Relaxed structures: YFeF6

The amount of Co in a sheet of YFeF6 was varied, by putting it in place of one Fe atom in cells of 48 and 32 atoms. In each cell the atoms and the in-plane lattice relaxed.

A sheet of YFeF6, spin-polarized, relaxed in HSE06:
8
Lattice="5.2476 -0.0041 0 -1.1622 5.1173 0 0 0 15.5432" pbc="T T F"
F 1.12 1.402 6.505
F 2.965 3.711 6.505
Y 0 0 7.772
F 3.556 1.347 7.772
Fe 2.043 2.557 7.772
F 0.529 3.766 7.772
F 1.12 1.402 9.038
F 2.965 3.711 9.038

A sheet of YFeF6, spin-polarized, relaxed in PBEsol:
8
Lattice="5.2248 -0.0206 0 -1.1733 5.0914 0 0 0 15.5432" pbc="T T F"
F 1.108 1.386 6.492
F 2.944 3.684 6.492
Y 0 0 7.772
F 3.54 1.325 7.772
Fe 2.026 2.535 7.772
F 0.511 3.745 7.772
F 1.108 1.386 9.051
F 2.944 3.684 9.051

A sheet of YFeF6, spin-polarized, relaxed in r2SCAN:
8
Lattice="5.2409 -0.0128 0 -1.1693 5.1088 0 0 0 15.5432" pbc="T T F"
F 1.118 1.399 6.497
F 2.954 3.697 6.497
Y 0 0 7.772
F 3.549 1.339 7.772
Fe 2.036 2.548 7.772
F 0.523 3.757 7.772
F 1.118 1.399 9.047
F 2.954 3.697 9.047

A sheet of YFeF6, spin-polarized, relaxed in r2SCAN+rVV10:
8
Lattice="5.2287 -0.0151 0 -1.1689 5.0964 0 0 0 15.5432" pbc="T T F"
F 1.115 1.395 6.495
F 2.945 3.686 6.495
Y 0 0 7.772
F 3.54 1.334 7.772
Fe 2.03 2.541 7.772
F 0.52 3.747 7.772
F 1.115 1.395 9.048
F 2.945 3.686 9.048

Co substituting for Fe in a sheet of YFeF6, 16.7% Co, spin-polarized, relaxed in HSE06:
48
Lattice="8.1648 10.2173 0 -11.6401 5.1138 0 0 0 15.5432" pbc="T T F"
F 1.117 1.405 6.507
F -7.528 3.727 6.506
F -2.274 3.71 6.506
F -5.284 6.512 6.506
F -0.03 6.496 6.506
F -8.675 8.818 6.507
F -3.424 8.808 6.505
F 1.801 8.82 6.505
F 7.044 8.818 6.506
F -6.437 11.622 6.506
F -1.194 11.62 6.505
F 4.031 11.632 6.505
Y 0 0.013 7.772
F -1.703 1.354 7.772
Fe -3.211 2.564 7.772
Co 2.041 2.554 7.772
F 0.572 3.725 7.772
F -4.721 3.783 7.772
Y -6.413 5.125 7.772
Y -1.144 5.098 7.772
F -2.837 6.44 7.772
F -8.129 6.498 7.772
F 2.399 6.458 7.772
Fe -4.347 7.659 7.772
Fe 0.888 7.661 7.772
Fe 6.124 7.663 7.772
F -5.855 8.869 7.772
F -0.63 8.861 7.772
F 4.61 8.875 7.772
Y -7.557 10.209 7.772
Y -2.315 10.219 7.772
Y 2.922 10.22 7.772
F -4.003 11.565 7.772
F 1.237 11.579 7.772
Fe -0.281 12.779 7.772
F -1.792 13.981 7.772
F 1.117 1.405 9.036
F -7.528 3.727 9.038
F -2.274 3.71 9.038
F -5.284 6.512 9.038
F -0.03 6.496 9.038
F -8.675 8.818 9.036
F -3.424 8.808 9.038
F 1.801 8.82 9.038
F 7.044 8.818 9.037
F -6.437 11.622 9.037
F -1.194 11.62 9.038
F 4.031 11.632 9.038

Co substituting for Fe in a sheet of YFeF6, 16.7% Co, spin-polarized, relaxed in PBEsol:
48
Lattice="8.0959 10.1315 0 -11.6067 5.1227 0 0 0 15.5432" pbc="T T F"
F 1.103 1.387 6.49
F -7.503 3.733 6.492
F -2.272 3.701 6.492
F 5.155 6.45 6.493
F -5.286 6.488 6.492
F -0.056 6.455 6.492
F 6.989 8.747 6.493
F -8.662 8.802 6.49
F -3.436 8.773 6.492
F 1.767 8.768 6.492
F 3.973 11.547 6.492
F -1.23 11.552 6.492
Y 0.001 0.013 7.772
F -1.694 1.349 7.772
Co 2.024 2.533 7.772
Fe -3.204 2.558 7.772
F 0.55 3.707 7.772
F -4.714 3.779 7.772
Y -6.4 5.114 7.772
Y -1.159 5.075 7.772
F -2.845 6.41 7.772
F 2.368 6.411 7.772
F -8.109 6.481 7.772
Fe -4.355 7.63 7.772
Fe 0.858 7.614 7.772
Fe 6.072 7.599 7.772
F -5.864 8.839 7.772
F -0.661 8.814 7.772
F 4.557 8.812 7.772
Y -7.56 10.176 7.772
Y -2.339 10.168 7.772
Y 2.876 10.152 7.772
F -4.02 11.508 7.772
F 1.198 11.506 7.772
Fe -0.321 12.706 7.772
F -1.831 13.91 7.772
F 5.155 6.45 9.05
F 6.989 8.747 9.05
F 1.103 1.387 9.053
F -7.503 3.733 9.051
F -2.272 3.701 9.051
F -5.286 6.488 9.051
F -0.056 6.455 9.051
F -8.662 8.802 9.053
F -3.436 8.773 9.052
F 1.767 8.768 9.052
F 3.973 11.547 9.052
F -1.23 11.552 9.052

Co substituting for Fe in a sheet of YFeF6, 16.7% Co, spin-polarized, relaxed in r2SCAN:
48
Lattice="8.1416 10.1767 0 -11.6402 5.1199 0 0 0 15.5432" pbc="T T F"
F 1.107 1.41 6.497
F -7.529 3.728 6.497
F -2.283 3.702 6.497
F -5.286 6.506 6.497
F -0.041 6.48 6.497
F -8.677 8.799 6.497
F -3.436 8.79 6.496
F 1.783 8.789 6.496
F 7.023 8.782 6.498
F -6.451 11.603 6.498
F -1.211 11.596 6.496
F 4.008 11.595 6.496
Y -0.001 0.015 7.772
F -1.707 1.352 7.772
Co 2.035 2.544 7.772
Fe -3.215 2.561 7.772
F 0.557 3.711 7.772
F -4.723 3.779 7.772
Y -6.415 5.123 7.772
Y -1.154 5.085 7.772
F -2.846 6.429 7.772
F 2.383 6.433 7.772
F -8.126 6.497 7.772
Fe -4.355 7.647 7.772
Fe 0.873 7.637 7.772
Fe 6.106 7.633 7.772
F -0.643 8.838 7.772
F 4.592 8.842 7.772
F -5.862 8.856 7.772
Y -7.568 10.194 7.772
Y -2.329 10.198 7.772
Y 2.901 10.187 7.772
F -4.02 11.542 7.772
F 1.215 11.547 7.772
Fe -0.301 12.748 7.772
F -1.811 13.952 7.772
F 1.107 1.41 9.046
F -7.529 3.728 9.046
F -2.283 3.702 9.047
F -5.286 6.506 9.047
F -0.041 6.48 9.046
F -8.677 8.799 9.046
F -3.436 8.79 9.047
F 1.783 8.789 9.047
F 7.023 8.782 9.045
F -6.451 11.603 9.045
F -1.211 11.596 9.047
F 4.008 11.595 9.047

Co substituting for Fe in a sheet of YFeF6, 25% Co, spin-polarized, relaxed in HSE06:
32
Lattice="10.4739 -0.0017 0 -2.3134 10.2152 0 0 0 15.5432" pbc="T T F"
F 1.119 1.401 6.507
F 6.338 1.409 6.505
F 2.961 3.706 6.507
F 8.216 3.697 6.505
F -0.025 6.492 6.505
F 5.2 6.509 6.506
F 1.792 8.83 6.505
F 7.04 8.812 6.506
Y 0.006 0.008 7.772
Y 5.227 0.007 7.772
F 8.772 1.335 7.772
F 3.507 1.381 7.772
Co 2.04 2.553 7.772
Fe 7.277 2.553 7.772
F 0.573 3.726 7.772
F 5.782 3.771 7.772
Y -1.147 5.1 7.772
Y 4.074 5.099 7.772
F 7.642 6.445 7.772
F 2.401 6.471 7.772
Fe 0.883 7.661 7.772
Fe 6.12 7.66 7.772
F -0.635 8.851 7.772
F 4.599 8.876 7.772
F 1.119 1.401 9.036
F 6.338 1.409 9.038
F 2.961 3.706 9.036
F 8.216 3.697 9.038
F -0.025 6.492 9.038
F 5.2 6.509 9.037
F 1.792 8.83 9.038
F 7.04 8.812 9.037

Co substituting for Fe in a sheet of YFeF6, 25% Co, spin-polarized, relaxed in PBEsol:
32
Lattice="10.4292 -0.0363 0 -2.3374 10.164 0 0 0 15.5432" pbc="T T F"
F 1.105 1.383 6.49
F 6.302 1.376 6.491
F 2.941 3.681 6.49
F 8.173 3.652 6.491
F -0.049 6.451 6.491
F 5.154 6.45 6.493
F 6.984 8.741 6.493
F 1.758 8.777 6.491
Y 0.007 0.008 7.772
Y 5.207 -0.012 7.772
F 8.733 1.295 7.772
F 3.493 1.357 7.772
Co 2.023 2.532 7.772
Fe 7.238 2.514 7.772
F 0.552 3.707 7.772
F 5.742 3.733 7.772
Y -1.161 5.076 7.772
Y 4.039 5.056 7.772
F 2.373 6.424 7.772
F 7.592 6.379 7.772
Fe 0.854 7.614 7.772
Fe 6.069 7.596 7.772
F -0.665 8.804 7.772
F 4.546 8.812 7.772
F 5.154 6.45 9.05
F 6.984 8.741 9.05
F 1.105 1.383 9.053
F 6.302 1.376 9.052
F 2.941 3.681 9.053
F 8.173 3.652 9.052
F -0.049 6.451 9.052
F 1.758 8.777 9.052

Co substituting for Fe in a sheet of YFeF6, 25% Co, spin-polarized, relaxed in r2SCAN:
32
Lattice="10.461 -0.0194 0 -2.3279 10.1987 0 0 0 15.5432" pbc="T T F"
F 1.115 1.396 6.496
F 6.328 1.398 6.496
F 2.951 3.694 6.496
F 8.2 3.672 6.496
F -0.033 6.48 6.496
F 5.185 6.489 6.498
F 1.772 8.808 6.496
F 7.015 8.78 6.498
Y 0.006 0.008 7.772
Y 5.222 -0.003 7.772
F 8.757 1.316 7.772
F 3.5 1.373 7.772
Co 2.033 2.545 7.772
Fe 7.264 2.535 7.772
F 0.566 3.717 7.772
F 5.771 3.754 7.772
Y -1.155 5.092 7.772
Y 4.06 5.082 7.772
F 7.621 6.419 7.772
F 2.388 6.457 7.772
Fe 0.869 7.644 7.772
Fe 6.1 7.634 7.772
F -0.649 8.831 7.772
F 4.579 8.85 7.772
F 1.115 1.396 9.047
F 6.328 1.398 9.047
F 2.951 3.694 9.047
F 8.2 3.672 9.047
F -0.033 6.48 9.047
F 5.185 6.489 9.046
F 1.772 8.808 9.047
F 7.015 8.78 9.046

Co substituting for Fe in a sheet of YFeF6, 25% Co, spin-polarized, relaxed in r2SCAN+rVV10:
32
Lattice="10.4365 -0.0243 0 -2.3272 10.1738 0 0 0 15.5432" pbc="T T F"
F 1.112 1.392 6.494
F 6.312 1.392 6.495
F 2.942 3.683 6.494
F 8.18 3.659 6.495
F -0.035 6.463 6.495
F 5.169 6.47 6.496
F 1.763 8.785 6.495
F 6.995 8.755 6.496
Y 0.006 0.008 7.772
Y 5.209 -0.005 7.772
F 8.735 1.307 7.772
F 3.492 1.367 7.772
Co 2.027 2.537 7.772
Fe 7.246 2.525 7.772
F 0.563 3.707 7.772
F 5.756 3.743 7.772
Y -1.154 5.08 7.772
Y 4.048 5.067 7.772
F 2.381 6.44 7.772
F 7.6 6.399 7.772
Fe 0.864 7.624 7.772
Fe 6.082 7.612 7.772
F -0.653 8.808 7.772
F 4.564 8.825 7.772
F 1.112 1.392 9.049
F 6.312 1.392 9.049
F 2.942 3.683 9.049
F 8.18 3.659 9.049
F -0.035 6.463 9.049
F 5.169 6.47 9.047
F 1.763 8.785 9.049
F 6.995 8.755 9.047
